Relaxed structures: CsI3

Films of CsI3 were cut with (001) or (010) faces. Each has the bulk's composition, and bare surfaces. The in-plane lattice was held at the bulk's, and all atoms relaxed.

CsI3 (Pnma), relaxed in optB88-vdW (CP2K):
{"group": "Pnma", "cell": {"a": 11.006, "b": 6.855, "c": 10.177}, "sites": [["Cs", "4c", 0.1744, 0.75, 0.528], ["I", "4c", 0.0756, 0.25, 0.7583], ["I", "4c", 0.1249, 0.75, 0.0464], ["I", "4c", 0.1596, 0.25, 0.3511]]}

The (001) surface of CsI3 (Pnma), 10.1 Å film, relaxed in PBEsol (GPAW):
16
Lattice="10.8392 0 0 0 6.7926 0 0 0 22.9191" pbc="T T F"
I 10.056 5.094 6.519
I 7.128 1.698 7.521
I 1.397 5.094 8.322
Cs 3.392 1.698 8.692
Cs 7.505 5.094 9.375
I 9.378 1.698 9.469
I 3.789 5.094 10.195
I 0.712 1.698 11.392
I 6.131 1.698 11.527
I 9.209 5.094 12.724
I 3.958 1.698 13.45
Cs 2.086 5.094 13.544
Cs 8.812 1.698 14.227
I 6.817 5.094 14.597
I 1.708 1.698 15.398
I 4.637 5.094 16.4

The (001) surface of CsI3 (Pnma), 10.1 Å film, relaxed in optB88-vdW (CP2K):
16
Lattice="11.006 0 0 0 6.8488 0 0 0 22.9191" pbc="T T F"
I 10.197 5.137 6.417
I 7.209 1.712 7.372
I 1.388 5.137 8.315
Cs 3.426 1.712 8.627
Cs 7.621 5.137 9.345
I 9.549 1.712 9.377
I 3.881 5.137 10.236
I 0.754 1.712 11.385
I 6.257 1.712 11.534
I 9.384 5.137 12.683
I 4.046 1.712 13.542
Cs 2.118 5.137 13.574
Cs 8.929 1.712 14.292
I 6.891 5.137 14.604
I 1.706 1.712 15.547
I 4.694 5.137 16.502

The (010) surface of CsI3 (Pnma), 10.2 Å film, relaxed in PBEsol (GPAW):
24
Lattice="10.0968 0 0 0 10.8392 0 0 0 19.7786" pbc="T T F"
I 3.582 1.763 6.439
I 1.466 7.182 6.439
I 7.685 0.758 6.524
I 5.562 3.993 6.483
I 7.46 6.178 6.524
I 9.583 9.413 6.483
Cs 0.254 3.555 6.551
Cs 4.794 8.975 6.551
I 0.565 1.399 9.889
Cs 5.318 1.943 9.889
I 8.678 3.652 9.889
I 2.58 4.654 9.889
I 4.483 6.819 9.889
Cs 9.828 7.363 9.889
I 6.467 9.072 9.889
I 2.468 10.074 9.889
Cs 0.254 3.555 13.227
Cs 4.794 8.975 13.227
I 7.685 0.758 13.255
I 3.582 1.763 13.34
I 5.562 3.993 13.296
I 7.46 6.178 13.255
I 1.466 7.182 13.34
I 9.583 9.413 13.296

The (010) surface of CsI3 (Pnma), 10.2 Å film, relaxed in optB88-vdW (CP2K):
24
Lattice="10.186 0 0 0 11.006 0 0 0 19.7786" pbc="T T F"
I 7.777 0.785 6.44
I 3.5 1.741 6.401
I 5.507 4.072 6.415
I 7.502 6.288 6.44
I 1.593 7.244 6.401
I 9.772 9.575 6.415
Cs 0.21 3.628 6.479
Cs 4.883 9.131 6.479
I 0.482 1.394 9.889
Cs 5.333 1.968 9.889
I 8.662 3.762 9.889
I 2.612 4.701 9.889
I 4.611 6.897 9.889
Cs 9.946 7.471 9.889
I 6.617 9.265 9.889
I 2.481 10.204 9.889
I 7.777 0.785 13.339
Cs 0.21 3.628 13.3
I 7.502 6.288 13.339
Cs 4.883 9.131 13.3
I 3.5 1.741 13.378
I 5.507 4.072 13.363
I 1.593 7.244 13.378
I 9.772 9.575 13.363
